Zr2AlAs (Pmn21)

This crystal was derived from Zr2AlBi (Pmn21; itself made from HfSi by substitution) by replacing Bi by As.

How was it computed?
The geometry is from PBEsol (VASP, 450 eV cutoff) under symmetry constraints. Values from the machine-learned potential MACE-MPA-0 follow a separate relaxation.

Computing times, on virtual CPUs of a shared server
Method | k-points | One run
PBEsol (VASP) | 10×6×7 | 4 min on 2 CPUs
MACE-MPA-0 | n/a | under 1 s on 1 CPU
One run is the wall time to compute the 8-atom cell from scratch, at fixed geometry with those k-points, plus any analysis of its bands, orbitals and charges, which differs between methods.

The density of states is a broadened average over interpolated bands, and can be 20% or more from the value at the Fermi level itself.

Where are the atoms?
The crystal is orthorhombic (Pmn21). Its primitive cell in POSCAR format:
Zr2AlAs
1.0
3.8547 0 0
0 7.123 0
0 0 5.398
Al Zr As
2 4 2
Direct
0 0.2054 0.8524
0.5 0.7946 0.3524
0 0.0766 0.375
0.5 0.4296 0.6278
0.5 0.9234 0.875
0 0.5704 0.1278
0.5 0.2938 0.1449
0 0.7062 0.6449

What is known of its stability?
At 0 K, MACE-MPA-0 finds no imaginary vibration in a supercell of 32 atoms.

What does the calculation predict?
Method | Formation energy (eV/atom) | Volume per atom (Å³) | Bulk modulus (GPa) | Density of states at E_F (states/eV per atom)
PBEsol | −0.825 | 18.53 | n/a | 0.31
MACE-MPA-0 | −0.772 | 18.78 | 122 | n/a

It has no band gap in PBEsol, and the states at the Fermi level are mainly Zr d.